GeCdZnO3 (P3m1)

GeCdZnO3 was built from MgCdZnO3 (P3m1; itself made from ZnO by substitution) by replacing Mg by Ge.

Structure relaxed by PBEsol in the program VASP.

Computing times, on virtual CPUs of a shared server
Method | k-points | One run
PBEsol (VASP) | 12×12×2 | 2.7 min on 4 CPUs
One run is the wall time to compute the 12-atom cell from scratch, at fixed geometry with those k-points, plus any analysis of its bands, orbitals and charges, which differs between methods.

A machine-learned potential finds that this structure, once disturbed, distorts and gains at least 112 meV per atom. The density of states is a broadened average over interpolated bands, and can be 20% or more from the value at the Fermi level itself.

{"space_group": "P3m1 (No. 156)", "abc_angstrom": [3.437, 3.437, 16.886], "angles": [90, 90, 120], "sites": [["O", "1a", 0, 0, 0.7289], ["O", "1b", 0.3333, 0.6667, 0.8638], ["O", "1a", 0, 0, 0.382], ["O", "1b", 0.3333, 0.6667, 0.5307], ["O", "1a", 0, 0, 0.0517], ["O", "1b", 0.3333, 0.6667, 0.198], ["Ge", "1a", 0, 0, 0.8367], ["Ge", "1b", 0.3333, 0.6667, 0.6531], ["Zn", "1a", 0, 0, 0.4954], ["Zn", "1a", 0, 0, 0.1681], ["Cd", "1b", 0.3333, 0.6667, 0.0023], ["Cd", "1b", 0.3333, 0.6667, 0.3286]]}

Method | Formation energy (eV/atom) | Volume per atom (Å³) | Density of states within 0.4 eV of E_F (states/eV per atom)
PBEsol | −1.047 | 14.40 | 0.11

It has no band gap in PBEsol, and the states at the Fermi level are mainly O p and Ge p. The machine-learned potential SevenNet-l3i5 has no result, as it relaxes the crystal to another structure.